Relaxed structures: Bi2SeTe2

A second layer was laid on a sheet of Bi2SeTe2, in different stackings. The atoms and the in-plane lattice relaxed, and the threefold axis kept the layers from sliding.

A sheet of Bi2SeTe2, two layers, turned 180°, Te over Se, relaxed in PBE+D3(BJ) (GPAW):
10
Lattice="-2.1324 -3.6935 0 4.2649 0 0 0 0 30.5534" pbc="T T F"
Te 2.132 -1.231 6.589
Bi 0 -2.462 8.369
Se 0 0 10.221
Bi 2.132 -1.231 12.067
Te 0 -2.462 13.855
Te 0 0 16.697
Bi 0 -2.462 18.488
Se 2.132 -1.231 20.331
Bi 0 0 22.185
Te 0 -2.462 23.965
